Monoclinic Pt2Cu2Al from first principles

This crystal was built from Au2Cu2Al (C2/m) by replacing Au by Pt.

How was it computed?
We optimised the atoms and lattice with plane-wave r2SCAN, keeping the symmetry. For comparison we relaxed it with PBEsol.

Computing times, on virtual CPUs of a shared AMD EPYC server
Method | k-points | One run
r2SCAN | 11×11×9 | 94 s on 1 CPU
PBEsol | 11×11×9 | 65 s on 1 CPU
r2SCAN+SOC | 11×11×9 | 1.7 min on 2 CPUs
HSE06 | 9×9×7 | 59 s on 4 CPUs
HISS+SOC | 9×9×7 | 2.4 min on 16 CPUs
One run is the wall time to compute the 5-atom cell from scratch, at fixed geometry with those k-points, plus any analysis of its bands, orbitals and charges, which differs between methods.

The cell's proportions changed by 31% as it relaxed. To within 0.02 Å, the relaxed crystal has the higher symmetry R-3m. In a test of crystals so near a higher symmetry, about one in twenty had stopped over 1 meV per atom short of its minimum. The plasma energy is the unscreened one, from the bands' slopes on the Fermi surface, which was sampled on a fine grid of its own, and not on the k-mesh. It is not the plasmon's energy, which is shifted by transitions between bands. Among metals that have been measured, Drude fits to optical data mostly come within 10% of such values for simple and noble metals. They are up to about 40% lower for transition metals and their compounds, and lower still for strongly correlated ones. The mean over directions is a root mean square. Spin-orbit coupling can matter with Pt: in tests on metals with 5d elements, it lowered the plasma energy by 5% typically and 17% at most. The product ρλ of resistivity and mean free path follows from the Fermi surface alone, which was sampled on a fine grid of its own, and not on the k-mesh. It assumes one mean free path λ for all electrons, and gives neither ρ nor λ by itself. The smaller it is, the less resistivity a thin film's or wire's surfaces add. As a guide to real films it is rough: among metals that have been measured, fits to resistivity against thickness match it for some, and are larger for most, at times tenfold. The mean over directions is a harmonic one. Spin-orbit coupling can matter with Pt: in tests on W and Pt, it raised ρλ by 10 to 25%.

What does the calculation predict?
Property | Method and value
Formation energy (eV/atom) | r2SCAN gives −0.513, PBEsol gives −0.474
Volume per atom (Å³) | r2SCAN gives 13.41, PBEsol gives 13.27
Drude plasma energy (mean over directions), in eV | r2SCAN gives 6.68, PBEsol gives 6.41
Resistivity times mean free path, ρλ (mean over directions), in 10⁻¹⁶ Ω m² | r2SCAN gives 9.24, PBEsol gives 9.43

It has no band gap in r2SCAN. It has none in HSE06 or HISS+SOC either.

What is known of its stability?
At 0 K, PBEsol finds an imaginary vibration in a supercell of 320 atoms, which may only come from too few k-points.

Where are the atoms?
The crystal is monoclinic (C2/m). Its primitive cell in POSCAR format:
Pt2Cu2Al
1.0
3.5765 -2.0766 0.3495
3.5765 2.0766 0.3495
-2.8186 0 4.2394
Al Cu Pt
1 2 2
Direct
0 0 0
0.1889 0.1889 0.5666
0.8111 0.8111 0.4334
0.3957 0.3957 0.1873
0.6043 0.6043 0.8127